Relaxed structures: NbPtSe2Te2

Hydrostatic pressure was applied to NbPtSe2Te2. The atoms and the lattice relaxed at each pressure.

NbPtSe2Te2 (P2/m), at 0.5 GPa, relaxed in PBE+D3(BJ) (VASP):
{"group": "P2/m", "cell": {"a": 5.735, "b": 3.677, "c": 6.736, "beta": 92.36}, "sites": [["Nb", "1f", 0, 0.5, 0.5], ["Pt", "1a", 0, 0, 0], ["Se", "2m", 0.2467, 0, 0.6848], ["Te", "2n", 0.2818, 0.5, 0.1761]]}

NbPtSe2Te2 (P2/m), at 1 GPa, relaxed in PBE+D3(BJ) (VASP):
{"group": "P2/m", "cell": {"a": 5.688, "b": 3.668, "c": 6.734, "beta": 92.12}, "sites": [["Nb", "1f", 0, 0.5, 0.5], ["Pt", "1a", 0, 0, 0], ["Se", "2m", 0.2488, 0, 0.6838], ["Te", "2n", 0.2835, 0.5, 0.1756]]}

NbPtSe2Te2 (P2/m), at 2 GPa, relaxed in PBE+D3(BJ) (VASP):
{"group": "P2/m", "cell": {"a": 5.609, "b": 3.651, "c": 6.73, "beta": 91.69}, "sites": [["Nb", "1f", 0, 0.5, 0.5], ["Pt", "1a", 0, 0, 0], ["Se", "2m", 0.2525, 0, 0.6819], ["Te", "2n", 0.2863, 0.5, 0.1746]]}
